Relaxed structures: K4HgP2

In K4HgP2, one K atom in 16 (10-fold site) was replaced by Na or Rb. All runs used one cell of 28 atoms, in which the atoms and the lattice relaxed.

Na substituting for K (10-fold site) in K4HgP2 (R-3m), 1 in 16, relaxed in r2SCAN (VASP):
{"group": "R3m", "cell": {"a": 11.263, "c": 26.889}, "sites": [["Hg", "3a", 0, 0, 0.0034], ["Hg", "9b", 0.0011, 0.5005, 0.9992], ["K", "3a", 0, 0, 0.3892], ["K", "3a", 0, 0, 0.6087], ["K", "3a", 0, 0, 0.7936], ["K", "9b", 0.0022, 0.5011, 0.7926], ["K", "9b", 0.167, 0.3339, 0.7241], ["K", "9b", 0.1673, 0.3347, 0.5406], ["K", "9b", 0.1681, 0.3361, 0.9424], ["Na", "3a", 0, 0, 0.2064], ["P", "3a", 0, 0, 0.0928], ["P", "3a", 0, 0, 0.9143], ["P", "9b", 0.0078, 0.5039, 0.9101], ["P", "9b", 0.1673, 0.3345, 0.4214]]}

Na substituting for K (10-fold site) in K4HgP2 (R-3m), 1 in 16, relaxed in PBEsol (VASP):
{"group": "R3m", "cell": {"a": 11.174, "c": 26.678}, "sites": [["Hg", "3a", 0, 0, 0.003], ["Hg", "9b", 0.0012, 0.5006, 0.9993], ["K", "3a", 0, 0, 0.3903], ["K", "3a", 0, 0, 0.6082], ["K", "3a", 0, 0, 0.7932], ["K", "9b", 0.0029, 0.5015, 0.7925], ["K", "9b", 0.1669, 0.3338, 0.7246], ["K", "9b", 0.1673, 0.3347, 0.5408], ["K", "9b", 0.168, 0.336, 0.9417], ["Na", "3a", 0, 0, 0.2077], ["P", "3a", 0, 0, 0.0928], ["P", "3a", 0, 0, 0.9133], ["P", "9b", 0.0073, 0.5037, 0.9097], ["P", "9b", 0.1672, 0.3345, 0.422]]}

Na substituting for K (10-fold site) in K4HgP2 (R-3m), 1 in 16, relaxed in LDA (CP2K):
{"group": "R3m", "cell": {"a": 10.953, "c": 26.282}, "sites": [["Hg", "3a", 0, 0, 0.0027], ["Hg", "9b", 0.0015, 0.5007, 0.9992], ["K", "3a", 0, 0, 0.3892], ["K", "3a", 0, 0, 0.6093], ["K", "3a", 0, 0, 0.793], ["K", "9b", 0.003, 0.5015, 0.7922], ["K", "9b", 0.167, 0.3339, 0.7234], ["K", "9b", 0.1673, 0.3346, 0.5408], ["K", "9b", 0.1676, 0.3352, 0.943], ["Na", "3a", 0, 0, 0.2094], ["P", "3a", 0, 0, 0.0931], ["P", "3a", 0, 0, 0.9124], ["P", "9b", 0.0075, 0.5037, 0.909], ["P", "9b", 0.1672, 0.3343, 0.4226]]}

Rb substituting for K (10-fold site) in K4HgP2 (R-3m), 1 in 16, relaxed in r2SCAN (VASP):
{"group": "R3m", "cell": {"a": 11.332, "c": 27.248}, "sites": [["Hg", "3a", 0, 0, 0.9982], ["Hg", "9b", 0.1669, 0.3337, 0.3338], ["K", "3a", 0, 0, 0.3901], ["K", "3a", 0, 0, 0.6114], ["K", "3a", 0, 0, 0.7925], ["K", "9b", 0.0002, 0.5001, 0.3892], ["K", "9b", 0.0008, 0.5004, 0.2071], ["K", "9b", 0.0008, 0.5004, 0.6105], ["K", "9b", 0.1671, 0.3342, 0.1264], ["P", "3a", 0, 0, 0.086], ["P", "3a", 0, 0, 0.9104], ["P", "9b", 0.0006, 0.5003, 0.0885], ["P", "9b", 0.1687, 0.3374, 0.2459], ["Rb", "3a", 0, 0, 0.207]]}

Rb substituting for K (10-fold site) in K4HgP2 (R-3m), 1 in 16, relaxed in PBEsol (VASP):
{"group": "R3m", "cell": {"a": 11.24, "c": 27.001}, "sites": [["Hg", "3a", 0, 0, 0.9984], ["Hg", "9b", 0.1669, 0.3338, 0.3338], ["K", "3a", 0, 0, 0.3906], ["K", "3a", 0, 0, 0.6105], ["K", "3a", 0, 0, 0.7923], ["K", "9b", 0.0001, 0.5, 0.3901], ["K", "9b", 0.0006, 0.5003, 0.2074], ["K", "9b", 0.0008, 0.5004, 0.6099], ["K", "9b", 0.1672, 0.3344, 0.1261], ["P", "3a", 0, 0, 0.0867], ["P", "3a", 0, 0, 0.91], ["P", "9b", 0.0006, 0.5003, 0.089], ["P", "9b", 0.1685, 0.337, 0.2453], ["Rb", "3a", 0, 0, 0.2072]]}

Rb substituting for K (10-fold site) in K4HgP2 (R-3m), 1 in 16, relaxed in LDA (CP2K):
{"group": "R3m", "cell": {"a": 11.02, "c": 26.595}, "sites": [["Hg", "3a", 0, 0, 0.9981], ["Hg", "9b", 0.1668, 0.3336, 0.3339], ["K", "3a", 0, 0, 0.3896], ["K", "3a", 0, 0, 0.612], ["K", "3a", 0, 0, 0.792], ["K", "9b", 0.0001, 0.5, 0.3888], ["K", "9b", 0.0007, 0.5003, 0.2075], ["K", "9b", 0.0008, 0.5004, 0.611], ["K", "9b", 0.167, 0.334, 0.126], ["P", "3a", 0, 0, 0.0871], ["P", "3a", 0, 0, 0.9091], ["P", "9b", 0.0006, 0.5003, 0.0897], ["P", "9b", 0.1688, 0.3377, 0.2448], ["Rb", "3a", 0, 0, 0.2074]]}
